Magnetic moments of Ti3Cr7Si6 (P-62m)

The starting structure is that of Ta3V7Si6 (P-62m), with V replaced by Cr, and Ta replaced by Ti.

VASP relaxed the atoms and the lattice in PBE, with PBE PAW potentials (Si, Ti_pv, Cr_pv), a 520 eV cutoff, Gaussian smearing of 0.1 eV and 4×4×6 k-points along the computed cell's own vectors. The spins are collinear and spin–orbit coupling is left out, so no moment has an orbital part. An atom's moment is the part within a sphere round it, so the atoms' moments needn't add up to the cell's. In a test, such moments on V to Ni lay typically 0.2 to 0.4 μB from measured ordered moments. In a test, a search of spin orders like the one below ended with antiparallel spins for three in four known antiferromagnets, and with parallel ones for seven in eight ferromagnets.

Computing times, on virtual CPUs of a shared Intel Xeon server
Method | k-points | Work | Runs | Total CPU time
PBE (VASP) | 4×4×6 | 1 cell of 16 atoms, relaxed | 4 | 51 min
A total includes any relaxation, mostly from another method's geometry, and further runs for band edges, spin states, other properties or references, whose cells and meshes can differ.

The PBE formation energy is against the pure elements, each relaxed by the same method, and has no fitted corrections. In a test on known compounds, such values lay typically 0.05 eV per atom from measured enthalpies, and over 0.18 in one case of ten. It doesn't show whether the crystal is stable against other compounds.

Net spin moment of the 16-atom cell: PBE gives 5.99 μB
Formation energy: PBE gives −0.446 eV/atom
Volume: PBE gives 12.96 Å³ per atom

In PBE the state given has parallel spins, and no gap or one of under 0.1 eV. Its spins started with sizes of 3 μB on Cr. The crystal was first relaxed from a start with parallel spins, and one other pattern of signs was then tried at that geometry. The first state is the one given. The other had antiparallel spins that don't cancel, with a net moment of 1.78 μB for this cell, and lay 23 meV per atom of Cr above it. An order that wasn't tried may lie lower. The relaxation kept the symmetry of the atoms and their starting spins. Any distortions of under 0.02 Å were then averaged out.

The crystal is hexagonal (P-62m). Its 16-atom cell in extended XYZ format, in Å:
16
Lattice="7.1082 0 0 -3.5541 6.1559 0 0 0 4.7397" pbc="T T T"
Si 2.836 0 2.37
Si -1.418 2.456 2.37
Si 2.136 3.7 2.37
Si 4.213 0 0
Si -2.106 3.648 0
Si 1.448 2.508 0
Ti 1.65 0 0
Ti -0.825 1.429 0
Ti 2.729 4.727 0
Cr 0 4.104 3.557
Cr 3.554 2.052 3.557
Cr 3.554 2.052 1.183
Cr 0 4.104 1.183
Cr 5.373 0 2.37
Cr -2.686 4.653 2.37
Cr 0.868 1.503 2.37

Spin moments in μB, in the same order of atoms:
PBE: −0.04 −0.04 −0.04 −0.02 −0.02 −0.02 −0.02 −0.02 −0.02 0.19 0.19 0.19 0.19 1.75 1.75 1.75